Relaxed structures from a DFT study of InP (F-43m)

They can include metastable forms, forms that only their symmetry keeps from distorting, and reference structures, such as a clean host or a free molecule. Many lattices were held, and may come from another functional.

The perfect crystal (InP), relaxed in PBEsol with the lattice free:
{"group": "F-43m", "cell": {"a": 5.932}, "sites": [["In", "4a", 0, 0, 0], ["P", "4d", 0.25, 0.25, 0.75]]}
